Relaxed structures: CdZn5S5Te

One point defect at a time was put into CdZn5S5Te: S vacancy (site 5 of 5); Zn vacancy (site 1 of 5). The perfect cell has 36 atoms. Its lattice was held, and the atoms relaxed.

CdZn5S5Te (P3m1), relaxed in r2SCAN (VASP):
{"group": "P3m1", "cell": {"a": 3.948, "c": 19.485}, "sites": [["Cd", "1c", "2/3", "1/3", 0.3283], ["S", "1a", 0, 0, 0.3807], ["S", "1a", 0, 0, 0.8844], ["S", "1b", "1/3", "2/3", 0.0414], ["S", "1c", "2/3", "1/3", 0.198], ["S", "1c", "2/3", "1/3", 0.5364], ["Te", "1b", "1/3", "2/3", 0.7126], ["Zn", "1a", 0, 0, 0.0044], ["Zn", "1a", 0, 0, 0.5003], ["Zn", "1b", "1/3", "2/3", 0.1612], ["Zn", "1b", "1/3", "2/3", 0.8476], ["Zn", "1c", "2/3", "1/3", 0.6548]]}

CdZn5S5Te (P3m1), relaxed in PBEsol (GPAW):
{"group": "P3m1", "cell": {"a": 3.919, "c": 19.338}, "sites": [["Cd", "1c", "2/3", "1/3", 0.672], ["S", "1a", 0, 0, 0.1157], ["S", "1a", 0, 0, 0.6201], ["S", "1b", "1/3", "2/3", 0.9584], ["S", "1c", "2/3", "1/3", 0.464], ["S", "1c", "2/3", "1/3", 0.8017], ["Te", "1b", "1/3", "2/3", 0.2871], ["Zn", "1a", 0, 0, 0.5002], ["Zn", "1a", 0, 0, 0.9952], ["Zn", "1b", "1/3", "2/3", 0.1522], ["Zn", "1b", "1/3", "2/3", 0.8382], ["Zn", "1c", "2/3", "1/3", 0.3453]]}

A neutral S vacancy (site 5 of 5) in CdZn5S5Te (P3m1), 36-atom cell, relaxed in r2SCAN (VASP):
35
Lattice="0 6.8383 0 -5.9221 -3.4191 0 0 0 19.4849" pbc="T T T"
Zn 0 6.547 0.403
S -3.874 0.038 2.236
S -2.048 3.457 2.236
Zn -4.353 2.37 2.682
Zn -1.569 5.789 2.682
Zn 0 2.835 3.11
Te -1.938 -1.048 5.399
Te -3.984 2.371 5.399
Te 0 2.374 5.635
Zn -3.881 -2.23 6.611
Zn -2.041 1.189 6.611
Zn 0 4.725 6.685
S -3.934 -2.234 8.946
S -1.988 1.185 8.946
S 0 4.617 8.994
Zn -3.944 0.039 9.712
Zn 0 0.054 9.711
Zn -1.978 3.458 9.712
S -3.945 -0.001 12.053
S 0 0.002 12.057
S -1.977 3.418 12.053
Cd -3.949 -2.279 13.117
Cd -1.973 1.14 13.117
Cd 0 4.55 13.114
S -1.983 1.061 15.67
S 0 4.44 15.674
S -3.939 4.48 15.67
Zn -3.978 2.203 16.405
Zn -1.944 5.622 16.405
Zn 0 2.136 16.466
S -3.972 2.158 18.747
S -1.95 5.577 18.747
S 0 2.045 18.823
Zn -3.971 -0.145 19.394
Zn -1.951 3.274 19.394

A neutral S vacancy (site 5 of 5) in CdZn5S5Te (P3m1), 36-atom cell, relaxed in PBEsol (GPAW):
35
Lattice="0 6.7873 0 -5.878 -3.3937 0 0 0 19.3385" pbc="T T T"
Zn 0 6.503 0.389
S -3.829 0.049 2.226
S -2.049 3.442 2.226
Zn -4.34 2.367 2.648
Zn -1.538 5.76 2.648
Zn 0 2.837 3.097
Te -1.92 -1.041 5.343
Te -3.958 2.353 5.343
Te 0 2.359 5.604
Zn -3.844 -2.216 6.561
Zn -2.034 1.177 6.561
Zn 0 4.696 6.644
S -3.903 -2.22 8.883
S -1.975 1.173 8.883
S 0 4.58 8.939
Zn -3.914 0.035 9.644
Zn 0 0.055 9.641
Zn -1.964 3.429 9.644
S -3.915 -0.009 11.976
S -1.963 3.385 11.976
S 0 6.784 11.978
Cd -1.959 1.124 13.02
Cd -3.919 4.518 13.02
Cd 0 4.51 13.014
S -1.97 1.054 15.544
S -3.908 4.448 15.544
S 0 4.406 15.546
Zn 0 2.125 16.33
Zn -3.948 2.187 16.273
Zn -1.93 5.58 16.273
S -3.945 2.139 18.606
S -1.933 5.532 18.606
S 0 2.018 18.682
Zn -3.941 -0.15 19.251
Zn -1.937 3.244 19.251

A neutral Zn vacancy (site 1 of 5) in CdZn5S5Te (P3m1), 36-atom cell, relaxed in r2SCAN (VASP):
{"group": "P31m", "cell": {"a": 6.838, "c": 19.485}, "sites": [["Cd", "3c", 0, 0.3343, 0.6782], ["S", "1a", 0, 0, 0.9582], ["S", "2b", "1/3", "2/3", 0.9591], ["S", "3c", 0, 0.3336, 0.4653], ["S", "3c", 0, 0.345, 0.8043], ["S", "3c", 0, 0.6649, 0.1144], ["S", "3c", 0, 0.6682, 0.6216], ["Te", "1a", 0, 0, 0.2845], ["Te", "2b", "1/3", "2/3", 0.2856], ["Zn", "1a", 0, 0, 0.1404], ["Zn", "2b", "1/3", "2/3", 0.1442], ["Zn", "2b", "1/3", "2/3", 0.8365], ["Zn", "3c", 0, 0.3319, 0.3489], ["Zn", "3c", 0, 0.6674, 0.5048], ["Zn", "3c", 0, 0.6743, 0.9883]]}

A neutral Zn vacancy (site 1 of 5) in CdZn5S5Te (P3m1), 36-atom cell, relaxed in PBEsol (GPAW):
{"group": "P31m", "cell": {"a": 6.787, "c": 19.338}, "sites": [["Cd", "3c", 0, 0.3349, 0.6784], ["S", "1a", 0, 0, 0.9558], ["S", "2b", "1/3", "2/3", 0.9588], ["S", "3c", 0, 0.3336, 0.4655], ["S", "3c", 0, 0.3409, 0.8044], ["S", "3c", 0, 0.6654, 0.1141], ["S", "3c", 0, 0.6685, 0.6224], ["Te", "1a", 0, 0, 0.2841], ["Te", "2b", "1/3", "2/3", 0.2851], ["Zn", "1a", 0, 0, 0.1422], ["Zn", "2b", "1/3", "2/3", 0.145], ["Zn", "2b", "1/3", "2/3", 0.8361], ["Zn", "3c", 0, 0.3321, 0.3485], ["Zn", "3c", 0, 0.6671, 0.5048], ["Zn", "3c", 0, 0.6747, 0.9885]]}
